Relaxed structures: Ag10InSn

Biaxial strain was applied to Ag10InSn in the (001) plane. Positive strain is tensile. Indices refer to the conventional cell of the ordered crystal (C2/m). The atoms and the rest of the lattice relaxed, so that the only stress is the imposed one.

Ag10InSn (C2/m), -3% biaxial strain in the (001) plane, relaxed in r2SCAN:
{"group": "C2/m", "cell": {"a": 8.24, "b": 8.225, "c": 6.676, "beta": 108.06}, "sites": [["Ag", "4e", 0.25, 0.25, 0], ["Ag", "4i", 0.1654, 0, 0.6635], ["Ag", "4i", 0.1664, 0.5, 0.6642], ["Ag", "8j", 0.085, 0.2492, 0.3399], ["In", "2a", 0, 0, 0], ["Sn", "2b", 0, 0.5, 0]]}

Ag10InSn (C2/m), -3% biaxial strain in the (001) plane, relaxed in PBEsol:
{"group": "C2/m", "cell": {"a": 8.123, "b": 8.111, "c": 6.618, "beta": 107.99}, "sites": [["Ag", "4e", 0.25, 0.25, 0], ["Ag", "4i", 0.1658, 0, 0.6643], ["Ag", "4i", 0.1665, 0.5, 0.6646], ["Ag", "8j", 0.0849, 0.2492, 0.3399], ["In", "2a", 0, 0, 0], ["Sn", "2b", 0, 0.5, 0]]}

Ag10InSn (C2/m), -3% biaxial strain in the (001) plane, relaxed in HSE06:
{"group": "C2/m", "cell": {"a": 8.358, "b": 8.357, "c": 6.629, "beta": 108.34}, "sites": [["Ag", "4e", 0.25, 0.25, 0], ["Ag", "4i", 0.166, 0, 0.6644], ["Ag", "4i", 0.1664, 0.5, 0.666], ["Ag", "8j", 0.0849, 0.2493, 0.339], ["In", "2a", 0, 0, 0], ["Sn", "2b", 0, 0.5, 0]]}

Ag10InSn (C2/m), -1.5% biaxial strain in the (001) plane, relaxed in r2SCAN:
{"group": "C2/m", "cell": {"a": 8.367, "b": 8.352, "c": 6.539, "beta": 108.64}, "sites": [["Ag", "4e", 0.25, 0.25, 0], ["Ag", "4i", 0.1653, 0, 0.6637], ["Ag", "4i", 0.1667, 0.5, 0.6648], ["Ag", "8j", 0.0851, 0.2492, 0.3399], ["In", "2a", 0, 0, 0], ["Sn", "2b", 0, 0.5, 0]]}

Ag10InSn (C2/m), -1.5% biaxial strain in the (001) plane, relaxed in PBEsol:
{"group": "C2/m", "cell": {"a": 8.248, "b": 8.236, "c": 6.484, "beta": 108.53}, "sites": [["Ag", "4e", 0.25, 0.25, 0], ["Ag", "4i", 0.1656, 0, 0.6645], ["Ag", "4i", 0.1666, 0.5, 0.665], ["Ag", "8j", 0.085, 0.2492, 0.3398], ["In", "2a", 0, 0, 0], ["Sn", "2b", 0, 0.5, 0]]}

Ag10InSn (C2/m), -1.5% biaxial strain in the (001) plane, relaxed in HSE06:
{"group": "C2/m", "cell": {"a": 8.487, "b": 8.486, "c": 6.496, "beta": 109.05}, "sites": [["Ag", "4e", 0.25, 0.25, 0], ["Ag", "4i", 0.1659, 0, 0.6644], ["Ag", "4i", 0.1667, 0.5, 0.6662], ["Ag", "8j", 0.0848, 0.2495, 0.3387], ["In", "2a", 0, 0, 0], ["Sn", "2b", 0, 0.5, 0]]}

Ag10InSn (C2/m), +1.5% biaxial strain in the (001) plane, relaxed in r2SCAN:
{"group": "C2/m", "cell": {"a": 8.622, "b": 8.606, "c": 6.27, "beta": 110.07}, "sites": [["Ag", "4e", 0.25, 0.25, 0], ["Ag", "4i", 0.1651, 0, 0.6637], ["Ag", "4i", 0.1669, 0.5, 0.6649], ["Ag", "8j", 0.0849, 0.2493, 0.3394], ["In", "2a", 0, 0, 0], ["Sn", "2b", 0, 0.5, 0]]}

Ag10InSn (C2/m), +1.5% biaxial strain in the (001) plane, relaxed in PBEsol:
{"group": "C2/m", "cell": {"a": 8.499, "b": 8.487, "c": 6.218, "beta": 109.9}, "sites": [["Ag", "4e", 0.25, 0.25, 0], ["Ag", "4i", 0.1655, 0, 0.6644], ["Ag", "4i", 0.1668, 0.5, 0.665], ["Ag", "8j", 0.0849, 0.2493, 0.3394], ["In", "2a", 0, 0, 0], ["Sn", "2b", 0, 0.5, 0]]}

Ag10InSn (C2/m), +1.5% biaxial strain in the (001) plane, relaxed in HSE06:
{"group": "C2/m", "cell": {"a": 8.746, "b": 8.745, "c": 6.241, "beta": 110.6}, "sites": [["Ag", "4e", 0.25, 0.25, 0], ["Ag", "4i", 0.1656, 0, 0.6639], ["Ag", "4i", 0.1668, 0.5, 0.6659], ["Ag", "8j", 0.0844, 0.2497, 0.338], ["In", "2a", 0, 0, 0], ["Sn", "2b", 0, 0.5, 0]]}

Ag10InSn (C2/m), +3% biaxial strain in the (001) plane, relaxed in r2SCAN:
{"group": "C2/m", "cell": {"a": 8.749, "b": 8.734, "c": 6.154, "beta": 110.92}, "sites": [["Ag", "4e", 0.25, 0.25, 0], ["Ag", "4i", 0.165, 0.5, 0.6637], ["Ag", "4i", 0.1669, 0, 0.6645], ["Ag", "8j", 0.0847, 0.2508, 0.3392], ["In", "2b", 0, 0.5, 0], ["Sn", "2a", 0, 0, 0]]}

Ag10InSn (C2/m), +3% biaxial strain in the (001) plane, relaxed in PBEsol:
{"group": "C2/m", "cell": {"a": 8.625, "b": 8.612, "c": 6.103, "beta": 110.74}, "sites": [["Ag", "4e", 0.25, 0.25, 0], ["Ag", "4i", 0.1654, 0.5, 0.6644], ["Ag", "4i", 0.1668, 0, 0.6648], ["Ag", "8j", 0.0848, 0.2507, 0.3391], ["In", "2b", 0, 0.5, 0], ["Sn", "2a", 0, 0, 0]]}

Ag10InSn (C2/m), +3% biaxial strain in the (001) plane, relaxed in HSE06:
{"group": "C2/m", "cell": {"a": 8.875, "b": 8.874, "c": 6.101, "beta": 111.41}, "sites": [["Ag", "4e", 0.25, 0.25, 0], ["Ag", "4i", 0.1655, 0.5, 0.6638], ["Ag", "4i", 0.1669, 0, 0.666], ["Ag", "8j", 0.0844, 0.2503, 0.3377], ["In", "2b", 0, 0.5, 0], ["Sn", "2a", 0, 0, 0]]}

Ag10InSn (C2/m), +3% biaxial strain in the (001) plane, other dimensions held, relaxed in r2SCAN:
{"group": "C2/m", "cell": {"a": 8.749, "b": 8.734, "c": 6.429, "beta": 109.88}, "sites": [["Ag", "4e", 0.25, 0.25, 0], ["Ag", "4i", 0.1649, 0, 0.6631], ["Ag", "4i", 0.1669, 0.5, 0.6646], ["Ag", "8j", 0.0853, 0.2492, 0.3406], ["In", "2a", 0, 0, 0], ["Sn", "2b", 0, 0.5, 0]]}

Ag10InSn (C2/m), +3% biaxial strain in the (001) plane, other dimensions held, relaxed in PBEsol:
{"group": "C2/m", "cell": {"a": 8.625, "b": 8.612, "c": 6.375, "beta": 109.76}, "sites": [["Ag", "4e", 0.25, 0.25, 0], ["Ag", "4i", 0.1654, 0, 0.6639], ["Ag", "4i", 0.1667, 0.5, 0.6647], ["Ag", "8j", 0.0852, 0.2492, 0.3406], ["In", "2a", 0, 0, 0], ["Sn", "2b", 0, 0.5, 0]]}

Ag10InSn (C2/m), +3% biaxial strain in the (001) plane, other dimensions held, relaxed in HSE06:
{"group": "C2/m", "cell": {"a": 8.875, "b": 8.874, "c": 6.376, "beta": 110.32}, "sites": [["Ag", "4e", 0.25, 0.25, 0], ["Ag", "4i", 0.1655, 0, 0.6635], ["Ag", "4i", 0.1667, 0.5, 0.666], ["Ag", "8j", 0.0847, 0.2498, 0.3387], ["In", "2a", 0, 0, 0], ["Sn", "2b", 0, 0.5, 0]]}
